Monoclinic PbSnSTe from first principles

The starting structure is that of Pb2STe (R-3m), with 1/2 of the Pb replaced by Sn in one ordered arrangement.

We optimised the atoms and lattice with plane-wave PBE in VASP, keeping the symmetry. We then ran the hybrid HSE06@PBE (GPAW) and the hybrid HSE06 (PySCF) on the result. For comparison we relaxed it with the machine-learned potential PET-MAD-S 1.6.

Computing times, on virtual CPUs of a shared server
Method | k-points | One run
PBE (VASP) | 6×6×4 | not given
revTPSS (VASP) | 6×6×4 | not given
HSE06@PBE (GPAW) | 4×4×2 | 3.1 min on 6 CPUs
HSE06 (PySCF) | 4×4×2 | not given
PET-MAD-S 1.6 | n/a | under 1 s on 1 CPU
One run is the wall time to compute the 8-atom cell from scratch, at fixed geometry with those k-points, plus any analysis of its bands, orbitals and charges, which differs between methods.

Spin-orbit coupling is left out of the properties listed below, though the crystal holds Pb and Te. The formation energy's elemental references include the S8 molecule.

data_PbSnSTe
_symmetry_space_group_name_H-M 'C2/m'
_symmetry_Int_Tables_number 12
_cell_length_a 14.523
_cell_length_b 4.39
_cell_length_c 7.612
_cell_angle_alpha 90
_cell_angle_beta 100.09
_cell_angle_gamma 90
loop_
_atom_site_label
_atom_site_fract_x
_atom_site_fract_y
_atom_site_fract_z
S1 0.2509 0 0.2359
Sn1 0.8627 0 0.1184
Te1 0 0.5 0
Te2 0 0 0.5
Pb1 0.3611 0 0.6222

Sn has 3 S at 2.90 to 2.96 and 3 Te at 3.20 to 3.22 Å.

Band gap (eV): PBE gives 0.15, HSE06@PBE gives 0.44, HSE06 gives 0.50
Formation energy (eV/atom): PBE gives −0.388, PET-MAD-S 1.6 gives −0.455
Volume per atom (Å³): PBE gives 29.86, PET-MAD-S 1.6 gives 29.64
Bulk modulus (GPa): PET-MAD-S 1.6 gives 45
Highest TO phonon at Γ (cm⁻¹): PET-MAD-S 1.6 gives 158

The PBE gap is so narrow that the bands may be crossed or inverted. Local-orbital LDA in the program CP2K disagrees on the volume per atom, giving 27.26 Å³.

The polar vibrations of monochalcogenides of Ge, Sn or Pb are sensitive to the pseudopotential, the basis and, with a narrow gap or none, the k-mesh. Under one functional, two programs can differ on them by tens of cm⁻¹, and even on whether the cell is stable, so a difference between methods needn't come from the functional. At 0 K, local-orbital LDA in the program CP2K finds it unstable, with imaginary vibration at the zone centre (down to 28i cm⁻¹).